Orthorhombic La3Si2N3O4 from first principles

This crystal was modelled from La3Ti2N3O4 (Immm) by replacing Ti by Si.

VASP relaxed the cell in PBE, with PBE PAW potentials (N, O, Si, La), a 520 eV cutoff, Gaussian smearing of 0.1 eV. A copy was also relaxed with the machine-learned potential PET-OMAD-S.

Computing times, on virtual CPUs of a shared server
Method | k-points | One run
PBE (VASP) | 8×8×8 | 2.6 min on 6 CPUs
PET-OMAD-S | n/a | under 1 s on 1 CPU
One run is the wall time to compute the 12-atom cell from scratch, at fixed geometry with those k-points, plus any analysis of its bands, orbitals and charges, which differs between methods.

Orthorhombic, Immm (No. 71), with a = 3.637 Å, b = 3.725 Å, c = 21.347 Å
N 2a (0, 0, 0), 4j (1/2, 0, 0.0969)
O 4j (0, 1/2, 0.0942), 4i (0, 0, 0.2039)
Si 4i (0, 0, 0.0830)
La 2c (0, 0, 1/2), 4i (0, 0, 0.3193)

At 0 K, PET-OMAD-S finds it unstable, with imaginary vibration in a supercell of 48 atoms (down to 79i cm⁻¹).

Band gap (eV): PBE gives 1.02
Formation energy (eV/atom): PBE gives −2.195
Volume per atom (Å³): PBE gives 12.05, PET-OMAD-S gives 11.92
Bulk modulus (GPa): PET-OMAD-S gives 170
Harmonic-mean electron mass (m_e): PBE gives 0.492
Harmonic-mean hole mass (m_e): PBE gives 0.95

In PBE the gap is indirect; the valence edge is mainly N p and O p; the conduction edge is mainly La d.